Crystal record: RuNiCu2Al4 (Pmmm)

This crystal was derived from PtNiCu2Al4 (Pmmm; itself made from CoNiAl2 by substitution) by replacing Pt by Ru.

Method
The geometry is from PBEsol (VASP, 500 eV cutoff) under symmetry constraints. Values from the machine-learned potential PET-OMat-S follow a separate relaxation.

Computing times, on virtual CPUs of a shared server
Method | k-points | One run
PBEsol (VASP) | 12×6×6 | 3 min on 2 CPUs
PET-OMat-S | n/a | under 1 s on 1 CPU
One run is the wall time to compute the 8-atom cell from scratch, at fixed geometry with those k-points, plus any analysis of its bands, orbitals and charges, which differs between methods.

The density of states is a broadened average over interpolated bands, and can be 20% or more from the value at the Fermi level itself. The properties listed below are for a state with no moment on Ni.

Structure
The crystal is orthorhombic (Pmmm). Its primitive cell in fractional coordinates:
a, b, c = 3.014, 5.808, 5.791 Å; α, β, γ = 90°, 90°, 90°
Al 0 0.7432 0.7547
Al 0 0.2568 0.7547
Al 0 0.7432 0.2453
Al 0 0.2568 0.2453
Ni 0.5 0.5 0
Cu 0.5 0 0
Cu 0.5 0 0.5
Ru 0.5 0.5 0.5

Properties
Method | Formation energy (eV/atom) | Volume per atom (Å³) | Bulk modulus (GPa) | Density of states at E_F (states/eV per atom)
PBEsol | −0.480 | 12.67 | n/a | 0.35
PET-OMat-S | −0.473 | 13.00 | 148 | n/a

It has no band gap in PBEsol.

Stability
At 0 K, PET-OMat-S finds no imaginary vibration in a supercell of 16 atoms.